Relaxed structures from a DFT study of interstitial Ar in La2O3 (P-3m1)

They can include metastable forms and reference structures, such as a clean host or a free molecule. Learned potentials proposed many of the starting structures, and made any amorphous part.

A periodic cell (1 Ar, 48 La and 72 O atoms, charge +2), relaxed in r2SCAN:
121
Lattice="-11.8058 -6.8161 0 0 -13.6322 0 -7.8705 0 12.2532" pbc="T T T"
O -9.814 -17.134 0.002
O -5.928 -10.234 0.022
O -3.906 -6.831 0.005
La -9.811 -14.902 0.918
O -9.825 -12.583 1.323
La -11.805 -18.167 1.511
La -5.907 -14.778 1.483
La -3.977 -11.362 1.515
La -11.778 -11.337 1.481
La -7.881 -11.327 1.502
La -9.84 -7.934 1.471
La -5.895 -7.946 1.484
La -1.951 -7.95 1.489
La -7.868 -4.529 1.516
La -3.899 -4.548 1.5
La -1.972 -1.127 1.471
O -1.992 -12.479 2.148
O -5.877 -5.665 2.141
O -3.913 -2.293 2.15
O -11.711 -15.868 2.187
O -7.964 -15.851 2.205
O -5.965 -12.483 2.187
O -11.812 -9.082 2.156
O -7.868 -9.072 2.163
O -3.945 -9.102 2.155
O -9.838 -5.658 2.171
O -1.902 -5.656 2.171
Ar -9.867 -14.277 3.634
O -13.843 -14.745 3.947
O -5.817 -14.75 3.943
O -11.612 -11.378 3.947
O -13.769 -7.944 3.92
O -9.839 -7.928 3.919
O -5.903 -7.942 3.917
O -3.884 -4.552 3.941
O -11.838 -18.211 3.959
O -8.054 -11.366 3.962
O -3.988 -11.366 3.964
O -7.834 -4.565 3.958
La -13.828 -19.338 4.593
La -12.09 -16.022 4.638
La -7.578 -16.005 4.649
La -13.695 -12.468 4.591
La -5.983 -12.483 4.6
La -3.997 -9.093 4.598
La -11.809 -9.035 4.575
La -7.864 -9.021 4.591
La -9.829 -5.711 4.565
La -5.845 -5.701 4.599
La -3.868 -2.291 4.593
La -9.838 -12.083 5.268
O -9.834 -16.109 5.539
O -13.783 -17.05 6.028
O -5.88 -3.419 6.047
O -11.842 -13.582 6.093
O -7.847 -13.594 6.071
O -13.726 -10.24 6.1
O -5.962 -10.208 6.112
O -9.846 -9.988 6.125
O -15.722 -6.811 6.145
O -11.808 -6.846 6.134
O -7.834 -6.827 6.121
O -3.965 -6.792 6.138
O -9.83 -3.727 6.32
La -15.73 -18.198 7.601
La -13.751 -14.734 7.598
La -15.745 -11.38 7.643
La -13.798 -7.943 7.642
La -9.88 -7.913 7.622
La -5.873 -1.111 7.64
La -9.821 -14.725 7.663
La -11.931 -11.292 7.749
La -7.747 -11.287 7.725
La -5.887 -7.932 7.659
La -11.845 -4.601 7.704
La -7.816 -4.6 7.716
O -9.836 -12.386 8.092
O -15.722 -15.902 8.232
O -11.772 -15.928 8.208
O -7.857 -2.288 8.239
O -13.809 -12.49 8.325
O -5.874 -12.479 8.291
O -15.75 -9.116 8.275
O -11.855 -9.07 8.327
O -7.861 -9.034 8.311
O -13.797 -5.69 8.303
O -5.87 -5.703 8.344
O -9.824 -5.648 8.305
O -15.726 -18.188 10.036
O -13.684 -14.785 9.97
O -17.711 -7.916 10.028
O -9.918 -7.947 10.013
O -9.833 -14.698 10.067
O -15.752 -11.365 10.126
O -11.805 -11.358 10.11
O -7.872 -11.366 10.07
O -13.798 -7.938 10.102
O -7.834 -4.55 10.128
O -11.831 -4.547 10.1
O -17.691 -14.777 10.261
La -15.611 -15.923 10.643
La -11.77 -15.906 10.721
La -15.768 -9.081 10.744
La -7.99 -9.06 10.689
La -7.848 -2.246 10.734
La -17.681 -19.3 10.76
La -13.784 -12.539 10.782
La -9.833 -12.461 10.76
La -17.687 -12.448 10.807
La -11.842 -9.063 10.773
La -13.796 -5.683 10.77
La -9.839 -5.697 10.764
O -15.501 -13.821 12.128
O -8.096 -6.981 12.136
O -13.801 -16.996 12.227
O -7.878 -13.606 12.242
O -9.809 -10.197 12.227
O -17.717 -10.015 12.175
O -15.762 -6.777 12.244
O -9.817 -3.393 12.222
O -11.832 -13.64 12.252

A periodic cell (24 La and 36 O atoms), relaxed in HSE06:
60
Lattice="7.8705 0 -6.1266 -3.9353 6.8161 -6.1266 3.9353 6.8161 6.1266" pbc="T T T"
O 1.967 5.68 -8.296
O 5.903 5.681 -8.296
O 3.935 9.088 -8.296
La 3.935 4.544 -7.643
La 1.968 7.952 -7.643
La 5.903 7.952 -7.643
O 1.968 3.408 -6.127
O 5.903 3.408 -6.126
O 0 6.816 -6.127
O 3.935 6.816 -6.127
O 5.903 10.224 -6.126
La 3.935 2.272 -4.61
La 7.871 2.272 -4.61
La -1.968 5.68 -4.61
La 1.968 5.68 -4.61
La 5.903 5.68 -4.61
La 0 9.088 -4.61
La 3.935 9.088 -4.61
La 7.871 9.088 -4.61
La 5.903 12.496 -4.61
O 5.903 1.136 -3.958
O 0 4.544 -3.958
O 3.936 4.544 -3.957
O 7.871 4.544 -3.957
O -1.968 7.952 -3.957
O 1.968 7.952 -3.957
O 5.903 7.952 -3.958
O 3.935 11.36 -3.958
O 7.871 11.36 -3.957
O 0 2.272 -2.169
O 3.935 2.273 -2.169
O 1.967 5.68 -2.169
O 5.903 5.68 -2.169
O 9.838 5.681 -2.169
O 0 9.088 -2.169
O 3.935 9.088 -2.169
O 7.871 9.088 -2.169
O 1.968 12.496 -2.169
La 1.968 1.136 -1.517
La 0 4.544 -1.517
La 3.935 4.544 -1.517
La 7.87 4.544 -1.516
La 1.967 7.952 -1.516
La 5.903 7.952 -1.517
La 9.838 7.952 -1.517
La 0 11.36 -1.517
La 3.935 11.36 -1.517
O 0 0 0
O 1.967 3.408 0
O 5.903 3.408 0
O 0 6.816 0
O 3.935 6.816 0
O 7.87 6.816 0
O 1.967 10.224 0
La 1.967 5.68 1.517
La 5.903 5.68 1.517
La 3.935 9.088 1.517
O 3.935 4.544 2.169
O 1.968 7.952 2.17
O 5.903 7.952 2.169

A periodic cell (1 Ar, 24 La and 36 O atoms, charge +2), relaxed in HSE06:
61
Lattice="7.8705 0 -6.1266 -3.9353 6.8161 -6.1266 3.9353 6.8161 6.1266" pbc="T T T"
O 6.024 5.615 -8.228
O 1.947 5.713 -8.239
O 4.001 9.197 -8.247
La 3.948 4.645 -7.633
La 5.936 7.933 -7.605
La 2.11 7.988 -7.627
O 4.004 6.838 -6.19
O 6.02 3.367 -6.127
O 2.02 3.46 -6.114
O -0.012 6.84 -6.096
Ar -3.674 6.949 -6.056
O 5.982 9.897 -6.054
La 4.062 2.3 -4.681
La 2.075 5.648 -4.598
La 5.991 5.755 -4.576
La 0.018 9.028 -4.631
La 4.002 9.076 -4.582
La 7.865 9.153 -4.634
La 5.816 12.47 -4.468
La 7.964 2.516 -4.438
La -1.728 5.594 -4.429
O 6.078 1.114 -4.021
O 4.047 4.577 -3.99
O 2.023 7.928 -4.002
O 7.907 11.51 -4.008
O 0.144 4.468 -3.874
O 7.974 4.692 -3.853
O -1.981 7.921 -3.939
O 5.955 7.955 -3.893
O 3.907 11.37 -3.929
O 4.134 2.318 -2.243
O 2.07 5.666 -2.152
O 9.96 5.766 -2.216
O 0.059 9.005 -2.219
O 7.881 9.223 -2.197
O 0.082 2.176 -2.105
O 5.951 5.722 -2.145
O 3.947 9.114 -2.138
O 1.929 12.566 -2.132
La 2.241 1.249 -1.649
La 2.031 7.915 -1.553
La 9.767 8.167 -1.576
La 0.127 11.163 -1.591
La 4.052 4.57 -1.536
La 5.944 8.015 -1.481
La 3.91 11.37 -1.459
La 0.13 4.483 -1.448
La 7.835 4.609 -1.392
O 9.993 5.738 -0.78
O 5.986 3.471 -0.065
O 2.02 3.417 0.001
O 0.13 6.794 0.036
O 7.66 6.978 0.027
O 1.983 10.303 -0.045
O 3.953 6.835 0.095
La 2.051 5.776 1.413
La 5.888 5.724 1.538
La 4.027 9.048 1.546
O 3.95 4.496 2.162
O 1.996 8.017 2.182
O 6.014 8.018 2.18

A periodic cell (1 Ar, 24 La and 36 O atoms, charge +1, net moment 1 μB), relaxed in HSE06:
61
Lattice="7.8705 0 -6.1266 -3.9353 6.8161 -6.1266 3.9353 6.8161 6.1266" pbc="T T T"
O 4.026 9.226 -8.252
O 6.032 5.59 -8.191
O 1.958 5.712 -8.151
La 3.96 4.596 -7.602
La 5.958 7.93 -7.588
La 2.136 8.012 -7.6
O 4.014 6.857 -6.161
O 6 3.319 -6.118
O 2.029 3.446 -6.092
O -0.047 6.813 -6.071
Ar -3.615 6.957 -6.04
O 5.947 9.87 -6.042
La 4.082 2.287 -4.689
La 7.859 9.162 -4.651
La 2.073 5.645 -4.593
La 5.978 5.772 -4.591
La 0.015 9.023 -4.646
La 3.99 9.097 -4.587
La 7.958 2.5 -4.441
La -1.732 5.569 -4.406
La 5.834 12.468 -4.413
O 6.086 1.117 -3.963
O 4.038 4.579 -3.981
O 7.935 4.677 -3.965
O 2.011 7.911 -3.981
O -1.969 7.903 -3.907
O 5.935 7.965 -3.879
O 3.9 11.378 -3.893
O 7.914 11.495 -3.939
O 0.163 4.466 -3.839
O 9.92 5.743 -2.512
O 4.15 2.322 -2.234
O 5.982 5.715 -2.158
O 0.049 9.058 -2.228
O 7.889 9.184 -2.202
O 1.894 12.579 -2.157
O 0.071 2.148 -2.124
O 2.071 5.665 -2.091
O 3.92 9.129 -2.125
La 2.247 1.256 -1.652
La 0.008 11.263 -1.665
La 9.771 8.031 -1.64
La 4.091 4.566 -1.531
La 2.003 7.944 -1.549
La 5.929 8.014 -1.476
La 0.118 4.435 -1.432
La 7.96 4.673 -1.439
La 3.87 11.388 -1.438
O 10.011 5.763 -0.547
O 2.011 3.33 -0.031
O 6.002 3.439 -0.042
O 0.071 6.884 0.016
O 7.614 6.995 0.023
O 2.006 10.37 0.007
O 4.008 6.862 0.069
La 2.047 5.781 1.344
La 5.91 5.73 1.504
La 4.037 9.052 1.522
O 3.968 4.49 2.072
O 1.999 8.047 2.099
O 6.028 8.03 2.184

A periodic cell (1 Ar, 24 La and 36 O atoms), relaxed in HSE06:
61
Lattice="7.8705 0 -6.1266 -3.9353 6.8161 -6.1266 3.9353 6.8161 6.1266" pbc="T T T"
Ar 3.936 6.819 -9.193
O 1.868 5.605 -8.254
O 6.02 5.633 -8.254
O 3.92 9.216 -8.255
La 3.946 4.439 -7.631
La 1.872 7.999 -7.63
La 5.991 8.016 -7.631
O 5.907 3.41 -6.127
O 0.002 6.817 -6.128
O 3.939 6.817 -6.072
O 5.905 10.226 -6.128
La 3.885 2.27 -4.612
La 7.859 2.384 -4.628
La -1.867 5.636 -4.627
La 1.999 5.708 -4.643
La 5.867 5.693 -4.642
La 7.899 9.047 -4.612
La 0.022 9.135 -4.613
La 3.945 9.051 -4.642
La 5.815 12.434 -4.628
O 5.787 1.186 -4.001
O 0.055 4.535 -3.99
O 3.931 4.542 -3.969
O 7.854 4.598 -3.988
O 5.909 7.949 -3.969
O -1.867 8.029 -4.005
O 1.968 7.96 -3.97
O 7.887 11.237 -4.002
O 3.901 11.32 -3.989
O 0.006 2.276 -2.161
O 1.99 5.708 -2.197
O 5.87 5.689 -2.197
O 9.835 5.684 -2.162
O 3.946 9.059 -2.197
O 1.968 12.493 -2.162
O 3.883 2.284 -2.139
O 7.89 9.039 -2.139
O 0.035 9.131 -2.142
La 1.939 1.113 -1.487
La 0.051 4.548 -1.518
La 3.93 4.562 -1.527
La 7.844 4.589 -1.518
La 5.892 7.942 -1.526
La 9.877 7.94 -1.488
La 1.984 7.952 -1.528
La 3.913 11.318 -1.517
La -0.006 11.4 -1.488
O 5.825 3.394 -0.036
O 1.909 3.471 0.034
O 7.847 6.74 0.032
O 3.936 6.819 -0.002
O 0.023 6.896 -0.037
O 2.046 10.243 0.033
O 5.958 10.166 -0.036
La 1.979 5.695 1.523
La 5.888 5.685 1.522
La 3.942 9.072 1.523
O 3.925 4.578 2.193
O 2.001 7.947 2.194
O 5.882 7.929 2.195
O 3.935 6.815 6.067

A periodic cell (24 La and 36 O atoms), relaxed in DD-RSH-CAM:
60
Lattice="7.8705 0 -6.1266 -3.9353 6.8161 -6.1266 3.9353 6.8161 6.1266" pbc="T T T"
O 1.967 5.68 -8.297
O 5.903 5.681 -8.297
O 3.935 9.088 -8.297
La 3.935 4.544 -7.648
La 1.968 7.952 -7.648
La 5.903 7.952 -7.648
O 1.968 3.408 -6.127
O 5.903 3.408 -6.126
O 0 6.816 -6.127
O 3.935 6.816 -6.127
O 5.903 10.224 -6.126
La 3.935 2.272 -4.605
La 7.871 2.272 -4.605
La -1.968 5.68 -4.605
La 1.968 5.68 -4.605
La 5.903 5.68 -4.605
La 0 9.088 -4.605
La 3.935 9.088 -4.605
La 7.871 9.088 -4.605
La 5.903 12.496 -4.605
O 5.903 1.136 -3.957
O 0 4.544 -3.957
O 3.935 4.544 -3.956
O 7.871 4.544 -3.956
O -1.968 7.952 -3.956
O 1.968 7.952 -3.956
O 5.903 7.952 -3.957
O 3.935 11.36 -3.957
O 7.871 11.36 -3.956
O 0 2.272 -2.17
O 3.935 2.273 -2.17
O 1.967 5.68 -2.17
O 5.903 5.68 -2.17
O 9.838 5.681 -2.17
O 0 9.088 -2.17
O 3.935 9.088 -2.17
O 7.871 9.088 -2.17
O 1.968 12.496 -2.17
La 1.967 1.136 -1.522
La 0 4.544 -1.521
La 3.935 4.544 -1.521
La 7.87 4.544 -1.521
La 1.967 7.952 -1.521
La 5.903 7.952 -1.522
La 9.838 7.952 -1.521
La 0 11.36 -1.522
La 3.935 11.36 -1.522
O 0 0 0
O 1.967 3.408 0
O 5.903 3.408 0
O 0 6.816 0
O 3.935 6.816 0
O 7.87 6.816 0
O 1.967 10.224 0
La 1.967 5.68 1.522
La 5.903 5.68 1.522
La 3.935 9.088 1.522
O 3.935 4.544 2.17
O 1.968 7.952 2.17
O 5.903 7.952 2.17

A periodic cell (1 Ar, 24 La and 36 O atoms, charge +2), relaxed in DD-RSH-CAM:
61
Lattice="7.8705 0 -6.1266 -3.9353 6.8161 -6.1266 3.9353 6.8161 6.1266" pbc="T T T"
O 6.021 5.617 -8.23
O 1.948 5.715 -8.24
O 3.999 9.197 -8.247
La 3.948 4.644 -7.637
La 5.94 7.939 -7.606
La 2.103 7.992 -7.629
O 4.004 6.842 -6.196
O 6.024 3.347 -6.127
O 2.025 3.461 -6.114
O -0.024 6.841 -6.095
Ar -3.674 6.948 -6.056
O 5.985 9.886 -6.053
La 4.063 2.299 -4.673
La 2.076 5.645 -4.596
La 5.996 5.757 -4.571
La 0.019 9.026 -4.632
La 4 9.079 -4.575
La 7.86 9.152 -4.631
La 5.817 12.473 -4.471
La 7.964 2.516 -4.435
La -1.73 5.591 -4.427
O 6.076 1.113 -4.013
O 4.05 4.581 -3.988
O 2.024 7.924 -4.001
O 7.902 11.508 -4.005
O 0.143 4.47 -3.873
O -1.978 7.923 -3.936
O 5.951 7.954 -3.89
O 3.914 11.373 -3.926
O 7.97 4.687 -3.849
O 4.128 2.319 -2.241
O 2.073 5.663 -2.156
O 9.957 5.763 -2.203
O 0.063 9.004 -2.225
O 7.882 9.222 -2.2
O 0.082 2.178 -2.11
O 5.95 5.724 -2.148
O 3.946 9.113 -2.139
O 1.931 12.561 -2.138
La 2.24 1.245 -1.649
La 2.03 7.912 -1.561
La 9.766 8.162 -1.583
La 0.12 11.161 -1.595
La 0.128 4.483 -1.453
La 4.057 4.567 -1.542
La 5.948 8.015 -1.481
La 3.909 11.368 -1.459
La 7.837 4.616 -1.395
O 9.997 5.741 -0.791
O 5.997 3.483 -0.069
O 2.01 3.42 0.003
O 0.138 6.785 0.037
O 7.658 6.986 0.027
O 1.974 10.313 -0.049
O 3.948 6.833 0.1
La 2.05 5.779 1.425
La 5.892 5.727 1.537
La 4.03 9.048 1.55
O 3.954 4.495 2.162
O 1.998 8.021 2.182
O 6.014 8.018 2.183

A periodic cell (1 Ar, 24 La and 36 O atoms, charge +1, net moment 1 μB), relaxed in DD-RSH-CAM:
61
Lattice="7.8705 0 -6.1266 -3.9353 6.8161 -6.1266 3.9353 6.8161 6.1266" pbc="T T T"
O 4.025 9.226 -8.256
O 6.032 5.588 -8.195
O 1.959 5.713 -8.153
La 3.959 4.597 -7.607
La 5.957 7.929 -7.59
La 2.137 8.012 -7.605
O 4.014 6.857 -6.162
O 5.998 3.312 -6.117
O 2.031 3.447 -6.09
O -0.053 6.813 -6.07
Ar -3.615 6.958 -6.043
O 5.948 9.862 -6.042
La 4.082 2.285 -4.685
La 2.074 5.644 -4.586
La 5.979 5.774 -4.584
La 0.012 9.021 -4.641
La 3.99 9.097 -4.582
La 7.858 9.163 -4.648
La 7.957 2.499 -4.439
La -1.733 5.569 -4.403
La 5.836 12.47 -4.409
O 6.085 1.114 -3.962
O 4.039 4.579 -3.978
O 7.933 4.673 -3.964
O 2.009 7.91 -3.979
O -1.971 7.902 -3.906
O 5.935 7.965 -3.875
O 3.908 11.381 -3.894
O 7.909 11.496 -3.938
O 0.16 4.468 -3.837
O 9.92 5.743 -2.507
O 4.148 2.321 -2.235
O 5.983 5.715 -2.158
O 0.048 9.06 -2.229
O 7.89 9.182 -2.204
O 1.896 12.58 -2.161
O 0.072 2.149 -2.126
O 2.073 5.665 -2.093
O 3.92 9.13 -2.126
La 2.247 1.256 -1.655
La 0.01 11.266 -1.673
La 2.003 7.943 -1.555
La 9.772 8.031 -1.647
La 4.093 4.566 -1.535
La 5.93 8.015 -1.478
La 0.118 4.434 -1.435
La 7.962 4.674 -1.446
La 3.87 11.389 -1.443
O 10.014 5.764 -0.551
O 2.006 3.327 -0.032
O 6.004 3.438 -0.043
O 0.072 6.886 0.018
O 7.61 6.997 0.022
O 2.008 10.378 0.007
O 4.009 6.863 0.073
La 2.047 5.782 1.35
La 5.911 5.73 1.508
La 4.038 9.053 1.528
O 3.969 4.489 2.072
O 2 8.047 2.101
O 6.027 8.029 2.186

A periodic cell (1 Ar, 24 La and 36 O atoms), relaxed in DD-RSH-CAM:
61
Lattice="7.8705 0 -6.1266 -3.9353 6.8161 -6.1266 3.9353 6.8161 6.1266" pbc="T T T"
Ar 3.936 6.819 -9.193
O 1.871 5.606 -8.258
O 6.018 5.634 -8.259
O 3.919 9.214 -8.259
La 3.946 4.439 -7.634
La 1.871 7.999 -7.633
La 5.992 8.017 -7.634
O 5.908 3.41 -6.127
O 0.003 6.817 -6.128
O 3.939 6.817 -6.067
O 5.905 10.226 -6.128
La 3.887 2.269 -4.606
La 7.859 2.384 -4.625
La -1.867 5.636 -4.623
La 1.999 5.708 -4.635
La 5.866 5.693 -4.635
La 3.945 9.05 -4.635
La 7.899 9.049 -4.605
La 0.02 9.135 -4.606
La 5.815 12.434 -4.625
O 5.788 1.184 -3.997
O 0.055 4.535 -3.989
O 3.931 4.541 -3.966
O 7.854 4.598 -3.987
O 5.91 7.95 -3.965
O -1.869 8.028 -4.001
O 1.967 7.961 -3.967
O 7.888 11.239 -3.998
O 3.901 11.32 -3.988
O 0.006 2.277 -2.164
O 1.99 5.708 -2.197
O 5.87 5.688 -2.197
O 9.834 5.684 -2.165
O 3.946 9.06 -2.197
O 1.968 12.493 -2.165
O 3.883 2.284 -2.14
O 7.89 9.039 -2.14
O 0.035 9.131 -2.143
La 1.938 1.112 -1.494
La 0.05 4.549 -1.525
La 3.93 4.561 -1.531
La 7.843 4.587 -1.524
La 5.892 7.942 -1.53
La 9.877 7.939 -1.496
La 1.984 7.952 -1.532
La 3.914 11.319 -1.523
La -0.006 11.401 -1.496
O 5.822 3.391 -0.036
O 1.905 3.472 0.035
O 7.848 6.736 0.032
O 3.936 6.819 -0.002
O 0.022 6.9 -0.037
O 2.049 10.245 0.033
O 5.961 10.164 -0.037
La 1.978 5.695 1.527
La 5.888 5.685 1.526
La 3.942 9.073 1.527
O 3.925 4.578 2.193
O 2.001 7.948 2.194
O 5.883 7.928 2.195
O 3.934 6.815 6.062
